Relaxed structures: KI

In KI, a fraction x of the K atoms was replaced by Li. Every composition used one cell of 8 atoms with 4 of these sites, and the atoms and the lattice relaxed.

K3LiI4 (Pm-3m), unstable to distortion according to a learned potential, relaxed in PBE (GPAW):
{"group": "Pm-3m", "cell": {"a": 6.978}, "sites": [["I", "1b", 0.5, 0.5, 0.5], ["I", "3d", 0, 0, 0.5], ["K", "3c", 0, 0.5, 0.5], ["Li", "1a", 0, 0, 0]]}

K3LiI4 (Pm-3m), unstable to distortion according to a learned potential, relaxed in PBE+D3(BJ) (CP2K):
{"group": "Pm-3m", "cell": {"a": 6.817}, "sites": [["I", "1b", 0.5, 0.5, 0.5], ["I", "3d", 0, 0, 0.5], ["K", "3c", 0, 0.5, 0.5], ["Li", "1a", 0, 0, 0]]}

KLiI2 (P4/mmm), relaxed in PBEsol (VASP):
{"group": "P4/mmm", "cell": {"a": 4.664, "c": 6.589}, "sites": [["I", "1b", 0, 0, 0.5], ["I", "1c", 0.5, 0.5, 0], ["K", "1d", 0.5, 0.5, 0.5], ["Li", "1a", 0, 0, 0]]}

KLiI2 (P4/mmm), relaxed in PBE (GPAW):
{"group": "P4/mmm", "cell": {"a": 4.767, "c": 6.733}, "sites": [["I", "1b", 0, 0, 0.5], ["I", "1c", 0.5, 0.5, 0], ["K", "1d", 0.5, 0.5, 0.5], ["Li", "1a", 0, 0, 0]]}

KLiI2 (P4/mmm), relaxed in PBE+D3(BJ) (CP2K):
{"group": "P4/mmm", "cell": {"a": 4.658, "c": 6.579}, "sites": [["I", "1b", 0, 0, 0.5], ["I", "1c", 0.5, 0.5, 0], ["K", "1d", 0.5, 0.5, 0.5], ["Li", "1a", 0, 0, 0]]}

KLi3I4 (Pm-3m), unstable to distortion according to a learned potential, relaxed in PBE (GPAW):
{"group": "Pm-3m", "cell": {"a": 6.435}, "sites": [["I", "1a", 0, 0, 0], ["I", "3c", 0, 0.5, 0.5], ["K", "1b", 0.5, 0.5, 0.5], ["Li", "3d", 0, 0, 0.5]]}

KLi3I4 (Pm-3m), unstable to distortion according to a learned potential, relaxed in PBE+D3(BJ) (CP2K):
{"group": "Pm-3m", "cell": {"a": 6.293}, "sites": [["I", "1a", 0, 0, 0], ["I", "3c", 0, 0.5, 0.5], ["K", "1b", 0.5, 0.5, 0.5], ["Li", "3d", 0, 0, 0.5]]}

LiI (Fm-3m), relaxed in PBE+D3(BJ) (CP2K):
{"group": "Fm-3m", "cell": {"a": 5.888}, "sites": [["I", "4b", 0, 0, 0.5], ["Li", "4a", 0, 0, 0]]}
